Crystal record: Co2NiGa3 (P4/mmm)

The starting structure is a calculated one from the Alexandria database (agm003437782).

VASP relaxed the cell in r2SCAN, with PBE PAW potentials (Co, Ni, Ga_d), a 450 eV cutoff, Gaussian smearing of 0.1 eV. That geometry also served for the hybrid HSE06 (VASP). A copy was also relaxed with PBEsol (GPAW) and the machine-learned potential MACE-MPA-0.

Computing times, on virtual CPUs of a shared AMD EPYC server
Method | k-points | One run
r2SCAN (VASP) | 13×13×4 | not given
r2SCAN (GPAW) | 13×13×4 | 4.2 min on 6 CPUs
PBEsol (GPAW) | 13×13×4 | 3.7 min on 2 CPUs
LAK (VASP) | 13×13×4 | not given
OFR2 (VASP) | 13×13×4 | not given
HSE06 (VASP) | 12×12×4 | not given
MACE-MPA-0 | n/a | under 1 s on 1 CPU
One run is the wall time to compute the 6-atom cell from scratch, at fixed geometry with those k-points, plus any analysis of its bands, orbitals and charges, which differs between methods. HSE06 (VASP) takes its exact exchange from every second k-point along each axis.

The properties listed below are for a state with no moment on Co or Ni. HSE06 tends to make a metal's bands too wide and its moments too large, so a GGA is often nearer to measurement. The density of states is a broadened average over interpolated bands, and can be 20% or more from the value at the Fermi level itself.

The crystal is tetragonal (P4/mmm). Its primitive cell in POSCAR format:
Co2NiGa3
1.0
-2.777 0 0
0 -2.777 0
0 0 9.0714
Co Ni Ga
2 1 3
Direct
0 0 0.3363
0 0 0.6637
0 0 0
0.5 0.5 0.5
0.5 0.5 0.1708
0.5 0.5 0.8292

At 0 K, MACE-MPA-0 finds no imaginary vibration in a supercell of 24 atoms.

Property | r2SCAN | HSE06 | PBEsol | MACE-MPA-0
Formation energy (eV/atom) | −0.251 | n/a | −0.347 | −0.319
Volume per atom (Å³) | 11.66 | n/a | 11.76 | 12.12
Bulk modulus (GPa) | n/a | n/a | n/a | 168
Density of states at E_F (states/eV per atom) | 0.46 | 0.17 | 0.54 | n/a

It has no band gap in r2SCAN, and the states at the Fermi level are mainly Co d and Ni d. It has none in HSE06 either.